Crystal record: LiZrAu4 (F-43m)

LiZrAu4 was built from MgZrCu4 (F-43m) by replacing Mg by Li, then replacing Cu by Au.

Structure relaxed by r2SCAN in the program VASP. Relaxed separately: the machine-learned potential MACE-MPA-0 and MS0 (VASP).

Computing times, on virtual CPUs of a shared Intel Xeon server
Method | k-points | One run
r2SCAN (VASP) | 10×10×10 | not given
r2SCAN (GPAW) | 10×10×10 | 2.5 min on 8 CPUs
rSCAN (VASP) | 10×10×10 | not given
MS0 (VASP) | 10×10×10 | not given
MACE-MPA-0 | n/a | under 1 s on 1 CPU
One run is the wall time to compute the 6-atom cell from scratch, at fixed geometry with those k-points, plus any analysis of its bands, orbitals and charges, which differs between methods.

A machine-learned potential finds that this structure, once disturbed, distorts and gains at least 243 meV per atom. MS0 is the first meta-GGA “made simple”. The density of states is a broadened average over interpolated bands, and can be 20% or more from the value at the Fermi level itself.

The crystal is cubic (F-43m). Its primitive cell in fractional coordinates:
a, b, c = 5.424, 5.424, 5.424 Å; α, β, γ = 60°, 60°, 60°
Li 0 0 0
Au 0.3747 0.8759 0.3747
Au 0.3747 0.3747 0.8759
Au 0.3747 0.3747 0.3747
Au 0.8759 0.3747 0.3747
Zr 0.75 0.75 0.75

Formation energy (eV/atom): r2SCAN gives −0.242, MACE-MPA-0 gives −0.191, MS0 gives −0.390
Volume per atom (Å³): r2SCAN gives 18.81, MACE-MPA-0 gives 19.20, MS0 gives 18.08
Bulk modulus (GPa): MACE-MPA-0 gives 108
Density of states within 0.4 eV of E_F (states/eV per atom): r2SCAN gives 0.58, MS0 gives 0.50

It has no band gap in r2SCAN, and the states at the Fermi level are mainly Zr d and Au d.

At 0 K, MACE-MPA-0 finds it unstable, with imaginary vibration at the zone centre (down to 46i cm⁻¹).